Relaxed structures: PdNiSn2

Films of PdNiSn2 were cut with (10-10) or (11-20) faces. Each has the bulk's composition, and bare surfaces. The in-plane lattice was held at the bulk's, and all atoms relaxed.

PdNiSn2 (P-3m1), relaxed in r2SCAN:
{"group": "P-3m1", "cell": {"a": 4.017, "c": 5.304}, "sites": [["Ni", "1a", 0, 0, 0], ["Pd", "1b", 0, 0, 0.5], ["Sn", "2d", "1/3", "2/3", 0.2263]]}

The (10-10) surface of PdNiSn2 (P-3m1), 13.9 Å film, relaxed in r2SCAN:
16
Lattice="4.0172 0 0 0 5.304 0 0 0 25.7002" pbc="T T F"
Sn 0 1.157 6.691
Pd 2.009 2.644 7.67
Ni 2.009 5.301 7.726
Sn 0 4.069 8.771
Sn 2.009 1.224 9.984
Pd 0 2.672 11.121
Ni 0 5.295 11.1
Sn 2.009 4.108 12.292
Sn 0 1.196 13.408
Ni 2.009 0.009 14.6
Pd 2.009 2.632 14.579
Sn 0 4.08 15.716
Sn 2.009 1.235 16.93
Ni 0 0.003 17.974
Pd 0 2.66 18.03
Sn 2.009 4.147 19.009

The (10-10) surface of PdNiSn2 (P-3m1), 13.9 Å film, relaxed in PBEsol:
16
Lattice="3.9994 0 0 0 5.263 0 0 0 25.7002" pbc="T T F"
Sn 0 1.152 6.735
Pd 2 2.631 7.673
Ni 2 5.251 7.741
Sn 0 4.025 8.799
Sn 2 1.226 9.989
Pd 0 2.651 11.133
Ni 0 5.257 11.107
Sn 2 4.072 12.292
Sn 0 1.191 13.408
Ni 2 0.006 14.593
Pd 2 2.613 14.567
Sn 0 4.037 15.711
Sn 2 1.238 16.901
Ni 0 0.012 17.959
Pd 0 2.632 18.028
Sn 2 4.111 18.965

The (11-20) surface of PdNiSn2 (P-3m1), 8.0 Å film, relaxed in r2SCAN:
16
Lattice="5.304 0 0 0 6.958 0 0 0 18.9993" pbc="T T F"
Sn 4.14 1.247 6.529
Sn 1.163 5.711 6.529
Ni 0 3.479 6.645
Pd 2.652 3.479 6.601
Pd 2.652 0 8.431
Ni 0 0 8.463
Sn 1.224 2.314 8.536
Sn 4.08 4.644 8.536
Sn 4.08 1.165 10.464
Ni 0 3.479 10.536
Sn 1.224 5.793 10.464
Pd 2.652 3.479 10.569
Ni 0 0 12.354
Pd 2.652 0 12.398
Sn 1.163 2.232 12.471
Sn 4.14 4.726 12.471

The (11-20) surface of PdNiSn2 (P-3m1), 8.0 Å film, relaxed in PBEsol:
16
Lattice="5.263 0 0 0 6.9271 0 0 0 18.9993" pbc="T T F"
Sn 4.105 1.238 6.541
Sn 1.158 5.689 6.541
Ni 0 3.464 6.643
Pd 2.632 3.464 6.593
Pd 2.632 0 8.434
Ni 0 0 8.479
Sn 1.227 2.308 8.535
Sn 4.036 4.619 8.535
Sn 4.036 1.156 10.464
Ni 0 3.464 10.52
Sn 1.227 5.771 10.464
Pd 2.632 3.464 10.565
Ni 0 0 12.356
Pd 2.632 0 12.406
Sn 1.158 2.225 12.458
Sn 4.105 4.702 12.458
